Relaxed structures: Cs2PtH4

One point defect at a time was put into Cs2PtH4: H vacancy (site 2 of 2); Cs vacancy; Pt interstitial. The perfect cell has 28 atoms. Its lattice was held, and the atoms relaxed.

Cs2PtH4 (P42/mnm), relaxed in vdW-DF3-opt1 (Quantum ESPRESSO):
{"group": "P4_2/mnm", "cell": {"a": 6.079, "c": 8.524}, "sites": [["Cs", "4d", 0, 0.5, 0.25], ["H", "4e", 0, 0, 0.1947], ["H", "4g", 0.1931, 0.8069, 0], ["Pt", "2a", 0, 0, 0]]}

A neutral H vacancy (site 2 of 2) in Cs2PtH4 (P42/mnm), 28-atom cell, spin-polarized, relaxed in r2SCAN (VASP):
{"group": "Imm2", "cell": {"a": 8.769, "b": 17.519, "c": 8.769}, "sites": [["Cs", "8e", 0.2496, 0.3747, 0.7497], ["Cs", "8e", 0.25, 0.3751, 0.2507], ["H", "2a", 0, 0, 0.81], ["H", "2b", 0, 0.5, 0.1871], ["H", "2b", 0, 0.5, 0.8104], ["H", "4d", 0, 0.0945, 0.0019], ["H", "4d", 0, 0.1555, 0.4997], ["H", "4d", 0, 0.344, 0.5009], ["H", "4d", 0, 0.4057, 0.999], ["H", "8e", 0.1883, 0.2497, 0.5003], ["Pt", "2a", 0, 0, 0.9957], ["Pt", "2b", 0, 0.5, 0.9988], ["Pt", "4d", 0, 0.2497, 0.5003]]}

A neutral H vacancy (site 2 of 2) in Cs2PtH4 (P42/mnm), 28-atom cell, spin-polarized, relaxed in PBEsol (VASP):
{"group": "Imm2", "cell": {"a": 8.625, "b": 17.256, "c": 8.625}, "sites": [["Cs", "8e", 0.2498, 0.3748, 0.7497], ["Cs", "8e", 0.2498, 0.3749, 0.2508], ["H", "2a", 0, 0, 0.8077], ["H", "2b", 0, 0.5, 0.1906], ["H", "2b", 0, 0.5, 0.8072], ["H", "4d", 0, 0.096, 0.002], ["H", "4d", 0, 0.1539, 0.4999], ["H", "4d", 0, 0.3454, 0.5009], ["H", "4d", 0, 0.4042, 0.9991], ["H", "8e", 0.1917, 0.2497, 0.5003], ["Pt", "2a", 0, 0, 0.996], ["Pt", "2b", 0, 0.5, 0.9989], ["Pt", "4d", 0, 0.2497, 0.5004]]}

A neutral Cs vacancy in Cs2PtH4 (P42/mnm), 28-atom cell, spin-polarized, relaxed in r2SCAN (VASP):
{"group": "I-4", "cell": {"a": 8.769, "c": 17.519}, "sites": [["Cs", "2a", 0, 0, 0], ["Cs", "2b", 0, 0, 0.5], ["Cs", "2c", 0, 0.5, 0.25], ["Cs", "4e", 0, 0, 0.2479], ["Cs", "4f", 0, 0.5, 0.5201], ["H", "8g", 0.0473, 0.2555, 0.1191], ["H", "8g", 0.0769, 0.2314, 0.6237], ["H", "8g", 0.2362, 0.2598, 0.2139], ["H", "8g", 0.2394, 0.7417, 0.4743], ["Pt", "8g", 0.2361, 0.262, 0.1203]]}

A neutral Cs vacancy in Cs2PtH4 (P42/mnm), 28-atom cell, spin-polarized, relaxed in PBEsol (VASP):
{"group": "I-4", "cell": {"a": 8.625, "c": 17.256}, "sites": [["Cs", "2a", 0, 0, 0], ["Cs", "2b", 0, 0, 0.5], ["Cs", "2c", 0, 0.5, 0.25], ["Cs", "4e", 0, 0, 0.2476], ["Cs", "4f", 0, 0.5, 0.5208], ["H", "8g", 0.0431, 0.2559, 0.1183], ["H", "8g", 0.0743, 0.2305, 0.6237], ["H", "8g", 0.2368, 0.2586, 0.2148], ["H", "8g", 0.2393, 0.7415, 0.4764], ["Pt", "8g", 0.2353, 0.2627, 0.1196]]}

A neutral Pt interstitial in Cs2PtH4 (P42/mnm), 28-atom cell, relaxed in r2SCAN (VASP):
29
Lattice="6.2006 6.2006 0 6.2006 -6.2006 0 0 6.2006 -8.7593" pbc="T T T"
H 7.019 0.926 -8.605
Pt 12.093 5.999 -8.558
Pt 10.175 4.081 -7.429
H 6.117 6.224 -7.126
H 5.967 -0.127 -6.92
Cs 6.297 3.221 -6.603
Cs 3.114 6.403 -6.603
H 9.208 3.114 -6.459
Cs 9.174 6.731 -6.35
Cs 6.624 9.281 -6.35
H 3.446 3.553 -5.782
Pt 9.439 3.345 -4.684
H 10.591 2.164 -4.611
H 8.258 4.498 -4.611
H 4.381 2.154 -4.18
Pt 3.219 3.326 -4.164
H 2.047 4.487 -4.18
H 9.355 3.261 -3.092
H 3.012 3.119 -2.545
Cs 6.207 -3.061 -2.11
Cs 3.033 0.113 -2.11
Cs 9.201 0.091 -2.074
Cs 6.185 3.107 -2.074
H 6.093 -0.001 -1.67
H 5.934 6.041 -1.456
H 10.846 -1.449 -0.077
H 4.926 -1.168 -0.001
Pt 6.097 0.003 -0.015
H 7.263 1.169 -0.003

A neutral Pt interstitial in Cs2PtH4 (P42/mnm), 28-atom cell, relaxed in PBEsol (VASP):
29
Lattice="6.0987 6.0987 0 6.0987 -6.0987 0 0 6.0987 -8.6282" pbc="T T T"
H 6.923 0.93 -8.464
Pt 11.887 5.893 -8.438
Pt 10.041 4.048 -7.297
H 6.018 6.123 -6.994
H 5.842 -0.152 -6.796
Cs 6.192 3.171 -6.504
Cs 3.066 6.297 -6.504
H 9.042 3.049 -6.39
Cs 9.015 6.628 -6.242
Cs 6.523 9.12 -6.242
H 3.404 3.509 -5.705
Pt 9.288 3.294 -4.627
H 10.44 2.111 -4.546
H 8.104 4.446 -4.546
H 4.327 2.096 -4.107
Pt 3.164 3.269 -4.089
H 1.991 4.432 -4.107
H 9.192 3.199 -3.028
H 2.948 3.054 -2.469
Cs 6.097 -3.01 -2.079
Cs 2.984 0.104 -2.079
Cs 9.049 0.095 -2.049
Cs 6.089 3.056 -2.049
H 5.991 -0.003 -1.672
H 5.858 5.963 -1.466
H 10.655 -1.437 -0.134
H 4.823 -1.171 -0.001
Pt 5.994 0.001 -0.016
H 7.162 1.168 -0.001

A neutral Pt interstitial in Cs2PtH4 (P42/mnm), 28-atom cell, relaxed in vdW-DF3-opt1 (Quantum ESPRESSO):
29
Lattice="6.079 6.079 0 6.079 -6.079 0 0 6.079 -8.5236" pbc="T T T"
H 7.148 7.253 -8.512
H 6.921 0.946 -8.379
Pt 11.865 5.891 -8.354
Pt 9.955 3.981 -7.27
H 5.992 6.097 -6.873
H 5.846 -0.128 -6.706
Cs 6.144 3.138 -6.419
Cs 3.033 6.249 -6.419
H 8.981 3.007 -6.305
Cs 8.983 6.576 -6.173
Cs 6.471 9.088 -6.173
H 3.349 3.453 -5.681
H 10.397 2.077 -4.458
Pt 9.24 3.266 -4.535
H 8.051 4.423 -4.458
H 4.326 2.086 -4.061
H 1.981 4.431 -4.061
Pt 3.161 3.266 -4.044
H 9.185 3.211 -2.931
H 2.996 3.101 -2.407
Cs 6.112 -3.001 -2.041
Cs 2.973 0.138 -2.041
Cs 9.032 0.145 -2.046
Cs 6.119 3.058 -2.046
H 5.978 0.003 -1.67
H 5.848 5.953 -1.495
H 4.543 4.648 -0.161
H 4.799 -1.175 -0.001
Pt 5.977 0.003 -0.006
